Crystal record: Zr2TiRuN4 (P21/m)

The starting structure is that of ZrTiN2 (R-3m), with 1/2 of the Ti replaced by Ru in one ordered arrangement.

Our DFT code relaxed the cell in r2SCAN, with our DFT code's soft PAW datasets, plane waves to 500 eV, Gaussian smearing of 0.1 eV. That geometry also served for the hybrid HSE06 (our DFT code). A copy was also relaxed with PBEsol (our DFT code).

Computing times, on virtual CPUs of a shared AMD EPYC server
Method | k-points | One run
r2SCAN (our DFT code) | 6×10×3 | 1.8 min on 1 CPU
r2SCAN (VASP) | 6×10×3 | not given
PBEsol (our DFT code) | 6×10×3 | 81 s on 1 CPU
r2SCAN (our DFT code, second run) | 6×10×3 | 70 s on 1 CPU
HSE06 (our DFT code) | 6×10×3 | 3.3 min on 6 CPUs
One run is the wall time to compute the 16-atom cell from scratch, at fixed geometry with those k-points, plus any analysis of its bands, orbitals and charges, which differs between methods.

HSE06 tends to make a metal's bands too wide and its moments too large, so a GGA is often nearer to measurement. The density of states is a broadened average over interpolated bands, and can be 20% or more from the value at the Fermi level itself.

Formation energy (eV/atom): r2SCAN gives −1.356, PBEsol gives −1.331
Volume per atom (Å³): r2SCAN gives 10.80, PBEsol gives 10.53
Bulk modulus (GPa): PBEsol gives 286
Density of states within 0.4 eV of E_F (states/eV per atom): r2SCAN gives 0.25, HSE06 gives 0.18, PBEsol gives 0.27

It has no band gap in r2SCAN, and the states at the Fermi level are mainly Ti d and Zr d. It has none in HSE06 either. The machine-learned potential SevenNet-0 disagrees on the bulk modulus, giving 192 GPa.

At 0 K, PBEsol finds no imaginary vibration at the zone centre, though the machine-learned potential SevenNet-0 finds it unstable, with imaginary vibration in a supercell of 32 atoms (down to 57i cm⁻¹).

The crystal is monoclinic (P21/m). Its primitive cell in POSCAR format:
Zr2TiRuN4
1.0
5.1711 0 0.1459
0 3.2208 0
-1.4209 0 10.3311
N Ti Zr Ru
8 2 4 2
Direct
0.7598 0.75 0.0003
0.008 0.75 0.7557
0.992 0.25 0.2443
0.2402 0.25 0.9997
0.2707 0.75 0.4994
0.4813 0.75 0.2521
0.5187 0.25 0.7479
0.7293 0.25 0.5006
0.8883 0.25 0.8849
0.1117 0.75 0.1151
0.3901 0.75 0.8753
0.6099 0.25 0.1247
0.8735 0.75 0.3756
0.1265 0.25 0.6244
0.6539 0.75 0.6243
0.3461 0.25 0.3757